Relaxed structures: CaPbZr2O6

Hydrostatic pressure was applied to CaPbZr2O6. The atoms and the lattice relaxed at each pressure.

CaPbZr2O6 (Amm2), at 4 GPa, relaxed in PBEsol (VASP):
{"group": "Amm2", "cell": {"a": 4.081, "b": 8.026, "c": 8.142}, "sites": [["Ca", "2a", 0, 0, 0.9602], ["O", "2b", 0.5, 0, 0.329], ["O", "2b", 0.5, 0, 0.7168], ["O", "4d", 0, 0.2494, 0.2868], ["O", "4e", 0.5, 0.1813, 0.012], ["Pb", "2a", 0, 0, 0.4902], ["Zr", "4e", 0.5, 0.2459, 0.2492]]}

CaPbZr2O6 (Amm2), at 8 GPa, relaxed in PBEsol (VASP):
{"group": "Amm2", "cell": {"a": 4.073, "b": 7.957, "c": 8.019}, "sites": [["Ca", "2a", 0, 0, 0.9661], ["O", "2b", 0.5, 0, 0.3305], ["O", "2b", 0.5, 0, 0.7084], ["O", "4d", 0, 0.2471, 0.7836], ["O", "4e", 0.5, 0.1773, 0.0106], ["Pb", "2a", 0, 0, 0.497], ["Zr", "4e", 0.5, 0.2459, 0.2508]]}

CaPbZr2O6 (Amm2), at 16 GPa, relaxed in PBEsol (VASP):
{"group": "Amm2", "cell": {"a": 4.058, "b": 7.843, "c": 7.831}, "sites": [["Ca", "2a", 0, 0, 0.9787], ["O", "2b", 0.5, 0, 0.3302], ["O", "2b", 0.5, 0, 0.6948], ["O", "4d", 0, 0.2327, 0.7725], ["O", "4e", 0.5, 0.1718, 0.0097], ["Pb", "2a", 0, 0, 0.5134], ["Zr", "4e", 0.5, 0.2463, 0.2553]]}
